Relaxed structures: YTiIr2Al

Films of YTiIr2Al with (100) faces were cut to different thicknesses. Each has the bulk's composition, and bare surfaces. The in-plane lattice was held at the bulk's, and all atoms relaxed.

YTiIr2Al (I-4m2), relaxed in SOGGA (VASP):
{"group": "I-4m2", "cell": {"a": 3.981, "c": 11.326}, "sites": [["Al", "2c", 0, 0.5, 0.25], ["Ir", "4e", 0, 0, 0.3862], ["Ti", "2d", 0, 0.5, 0.75], ["Y", "2a", 0, 0, 0]]}

YTiIr2Al (I-4m2), relaxed in r2SCAN+SOC (our DFT code):
{"group": "I-4m2", "cell": {"a": 4.023, "c": 11.367}, "sites": [["Al", "2c", 0, 0.5, 0.25], ["Ir", "4e", 0, 0, 0.3858], ["Ti", "2d", 0, 0.5, 0.75], ["Y", "2a", 0, 0, 0]]}

The (100) surface of YTiIr2Al (I-4m2), 4.0 Å film, relaxed in r2SCAN (our DFT code):
10
Lattice="11.3979 0 0 0 4.0194 0 0 0 14.9949" pbc="T T F"
Ti 8.643 0 6.433
Al 2.734 0 6.552
Y 5.642 2.01 6.731
Ir 10.123 2.01 6.711
Ir 1.352 2.01 6.752
Ir 7.051 0 8.243
Ir 4.424 0 8.284
Y 11.341 0 8.264
Al 8.433 2.01 8.443
Ti 2.944 2.01 8.562

The (100) surface of YTiIr2Al (I-4m2), 4.0 Å film, relaxed in PBEsol (our DFT code):
10
Lattice="11.3376 0 0 0 3.9931 0 0 0 14.9949" pbc="T T F"
Al 2.735 0 6.512
Ti 8.585 0 6.466
Ir 1.331 1.997 6.719
Ir 10.063 1.997 6.715
Y 5.629 1.997 6.758
Y 11.298 0 8.237
Ir 4.394 0 8.28
Ir 7 0 8.276
Ti 2.916 1.997 8.529
Al 8.404 1.997 8.483

The (100) surface of YTiIr2Al (I-4m2), 4.0 Å film, relaxed in SOGGA (VASP):
10
Lattice="11.3237 0 0 0 3.9815 0 0 0 14.9949" pbc="T T F"
Al 2.742 0 6.521
Ti 8.567 0 6.462
Ir 1.329 1.991 6.71
Ir 10.054 1.991 6.696
Y 5.617 1.991 6.766
Y 11.279 0 8.229
Ir 4.392 0 8.299
Ir 6.99 0 8.285
Ti 2.905 1.991 8.533
Al 8.404 1.991 8.474

The (100) surface of YTiIr2Al (I-4m2), 4.0 Å film, relaxed in r2SCAN+SOC (our DFT code):
10
Lattice="11.3674 0 0 0 4.0224 0 0 0 14.9949" pbc="T T F"
Ti 8.623 0 6.419
Al 2.725 0 6.578
Y 5.614 2.011 6.734
Ir 10.106 2.011 6.688
Ir 1.351 2.011 6.756
Ir 7.034 0 8.239
Ir 4.422 0 8.307
Y 11.298 0 8.26
Al 8.409 2.011 8.417
Ti 2.939 2.011 8.576

The (100) surface of YTiIr2Al (I-4m2), 6.0 Å film, relaxed in r2SCAN (our DFT code):
15
Lattice="11.3979 0 0 0 4.0194 0 0 0 16.9898" pbc="T T F"
Al 2.712 0 6.517
Ti 8.71 0 6.497
Ir 1.317 2.01 6.499
Ir 10.141 2.01 6.541
Y 5.662 2.01 6.829
Ir 4.309 0 8.495
Ir 7.115 0 8.495
Y 11.373 0 8.495
Ti 2.633 2.01 8.495
Al 8.668 2.01 8.495
Y 5.662 2.01 10.161
Ir 10.141 2.01 10.449
Al 2.712 0 10.473
Ti 8.71 0 10.493
Ir 1.317 2.01 10.491

The (100) surface of YTiIr2Al (I-4m2), 6.0 Å film, relaxed in PBEsol (our DFT code):
15
Lattice="11.3376 0 0 0 3.9931 0 0 0 16.9898" pbc="T T F"
Al 2.716 0 6.514
Ti 8.659 0 6.512
Ir 1.303 1.997 6.512
Ir 10.088 1.997 6.551
Y 5.638 1.997 6.837
Ir 4.299 0 8.495
Ir 7.059 0 8.495
Y 11.304 0 8.495
Ti 2.621 1.997 8.495
Al 8.611 1.997 8.495
Y 5.638 1.997 10.153
Ir 10.088 1.997 10.439
Al 2.716 0 10.476
Ti 8.659 0 10.478
Ir 1.303 1.997 10.478

The (100) surface of YTiIr2Al (I-4m2), 6.0 Å film, relaxed in SOGGA (VASP):
15
Lattice="11.3237 0 0 0 3.9815 0 0 0 16.9898" pbc="T T F"
Al 2.716 0 6.518
Ti 8.645 0 6.514
Ir 1.297 1.991 6.51
Ir 10.08 1.991 6.553
Y 5.629 1.991 6.838
Ir 4.297 0 8.495
Ir 7.044 0 8.495
Y 11.293 0 8.495
Ti 2.619 1.991 8.495
Al 8.601 1.991 8.495
Y 5.629 1.991 10.152
Ir 10.08 1.991 10.437
Al 2.716 0 10.472
Ti 8.645 0 10.475
Ir 1.297 1.991 10.48

The (100) surface of YTiIr2Al (I-4m2), 6.0 Å film, relaxed in r2SCAN+SOC (our DFT code):
15
Lattice="11.3674 0 0 0 4.0224 0 0 0 16.9898" pbc="T T F"
Al 2.703 0 6.521
Ti 8.686 0 6.497
Ir 1.311 2.011 6.491
Ir 10.118 2.011 6.537
Y 5.648 2.011 6.828
Ir 4.305 0 8.495
Ir 7.09 0 8.495
Y 11.342 0 8.495
Ti 2.629 2.011 8.495
Al 8.643 2.011 8.495
Y 5.648 2.011 10.162
Al 2.703 0 10.469
Ti 8.686 0 10.493
Ir 1.311 2.011 10.498
Ir 10.118 2.011 10.453

The (100) surface of YTiIr2Al (I-4m2), 8.0 Å film, relaxed in r2SCAN (our DFT code):
20
Lattice="11.3979 0 0 0 4.0194 0 0 0 18.9848" pbc="T T F"
Ti 8.701 0 6.448
Al 2.7 0 6.516
Ir 1.305 2.01 6.561
Ir 10.138 2.01 6.554
Y 5.679 2.01 6.797
Ir 7.055 0 8.328
Ir 4.365 0 8.39
Y 11.376 0 8.46
Ti 2.755 2.01 8.486
Al 8.614 2.01 8.473
Al 2.915 0 10.512
Ti 8.453 0 10.498
Y 5.677 2.01 10.525
Ir 10.064 2.01 10.594
Ir 1.357 2.01 10.656
Y 11.378 0 12.188
Ir 4.439 0 12.431
Ir 7.004 0 12.424
Ti 3.002 2.01 12.537
Al 8.399 2.01 12.469

The (100) surface of YTiIr2Al (I-4m2), 8.0 Å film, relaxed in PBEsol (our DFT code):
20
Lattice="11.3376 0 0 0 3.9931 0 0 0 18.9848" pbc="T T F"
Al 2.697 0 6.504
Ti 8.642 0 6.482
Ir 1.285 1.997 6.571
Ir 10.078 1.997 6.576
Y 5.665 1.997 6.818
Ir 4.353 0 8.389
Ir 7.006 0 8.357
Y 11.313 0 8.454
Ti 2.75 1.997 8.473
Al 8.566 1.997 8.5
Al 2.897 0 10.484
Ti 8.419 0 10.511
Y 5.644 1.997 10.531
Ir 1.338 1.997 10.628
Ir 10.022 1.997 10.596
Y 11.334 0 12.167
Ir 4.409 0 12.409
Ir 6.954 0 12.414
Ti 2.973 1.997 12.502
Al 8.366 1.997 12.48

The (100) surface of YTiIr2Al (I-4m2), 8.0 Å film, relaxed in SOGGA (VASP):
20
Lattice="11.3237 0 0 0 3.9815 0 0 0 18.9848" pbc="T T F"
Al 2.701 0 6.514
Ti 8.629 0 6.485
Ir 1.282 1.991 6.571
Ir 10.071 1.991 6.576
Y 5.651 1.991 6.818
Ir 4.354 0 8.398
Ir 6.991 0 8.359
Y 11.299 0 8.456
Ti 2.747 1.991 8.48
Al 8.555 1.991 8.499
Al 2.893 0 10.486
Ti 8.409 0 10.505
Y 5.638 1.991 10.529
Ir 1.33 1.991 10.626
Ir 10.016 1.991 10.587
Y 11.313 0 12.167
Ir 4.409 0 12.408
Ir 6.944 0 12.414
Ti 2.967 1.991 12.5
Al 8.363 1.991 12.471

The (100) surface of YTiIr2Al (I-4m2), 8.0 Å film, relaxed in r2SCAN+SOC (our DFT code):
20
Lattice="11.3674 0 0 0 4.0224 0 0 0 18.9848" pbc="T T F"
Al 2.697 0 6.515
Ti 8.679 0 6.453
Ir 1.305 2.011 6.544
Ir 10.119 2.011 6.56
Y 5.657 2.011 6.794
Ir 7.026 0 8.333
Ir 4.356 0 8.395
Y 11.349 0 8.457
Ti 2.749 2.011 8.483
Al 8.584 2.011 8.473
Al 2.9 0 10.512
Ti 8.432 0 10.502
Y 5.665 2.011 10.528
Ir 10.04 2.011 10.59
Ir 1.342 2.011 10.652
Y 11.341 0 12.191
Ir 4.435 0 12.425
Ir 6.989 0 12.441
Ti 2.996 2.011 12.532
Al 8.381 2.011 12.47
